BaPtH2 (R-3m)

The starting structure is a calculated one from the Alexandria database (agm001985409).

HSE06: hybrid DFT (VASP), gave the structure
r2SCAN: meta-GGA DFT (VASP), relaxed for itself
RPA@r2SCAN: random-phase approximation (VASP), at the HSE06 geometry
PET-MAD-S 1.6: machine-learned potential, relaxed for itself

Computing times, on virtual CPUs of a shared Intel Xeon server
Method | k-points | One run
HSE06 (VASP) | 5×5×5 | not given
r2SCAN (VASP) | 8×8×8 | not given
r2SCAN (Quantum ESPRESSO) | 8×8×8 | 5.5 min on 2 CPUs
SCAN+rVV10 (VASP) | 8×8×8 | not given
DSH (VASP) | 4×4×4 | not given
RPA@r2SCAN (VASP) | n/a | not given
PET-MAD-S 1.6 | n/a | under 1 s on 1 CPU
One run is the wall time to compute the 4-atom cell from scratch, at fixed geometry with those k-points, plus any analysis of its bands, orbitals and charges, which differs between methods. One run of DSH (VASP) leaves out the run for its permittivity. Semilocal runs correct the energies, forces and stresses of HSE06 (VASP) for a coarse k-mesh, and a single run's time leaves them out. The RPA's time for a cell covers about twenty starts of its program, on the primitive cell and several k-meshes, which count as one run.

Spin-orbit coupling is left out of the properties listed below, though the crystal holds Pt. The RPA's numerical error is about 5 meV per atom in a crystal with a clear gap and 15 in one without, or at times three times that, so it doesn't resolve smaller differences.

The crystal is trigonal, R-3m (No. 166, hexagonal axes), with a = 4.686 Å, c = 12.257 Å. Its sites are H 6c (0, 0, 0.3655); Ba 3a (0, 0, 0); Pt 3b (0, 0, 1/2).

Property | Method and value
Band gap (eV) | HSE06 gives 2.17, r2SCAN gives 1.91
Formation energy (eV/atom) | HSE06 gives −0.709, r2SCAN gives −0.703, RPA@r2SCAN gives −0.626, PET-MAD-S 1.6 gives −0.677
Volume per atom (Å³) | HSE06 gives 19.42, r2SCAN gives 19.12, PET-MAD-S 1.6 gives 18.42
Bulk modulus (GPa) | PET-MAD-S 1.6 gives 36
Harmonic-mean electron mass (m_e) | r2SCAN gives 0.397
Harmonic-mean hole mass (m_e) | r2SCAN gives 0.64
Shear modulus (GPa) | PET-MAD-S 1.6 gives 15
Debye temperature from elasticity (K) | PET-MAD-S 1.6 gives 181

Local-orbital LDA in the program PySCF disagrees on the band gap, giving 1.19 eV.

At 0 K, PBEsol in the program Quantum ESPRESSO finds no imaginary vibration at the zone centre.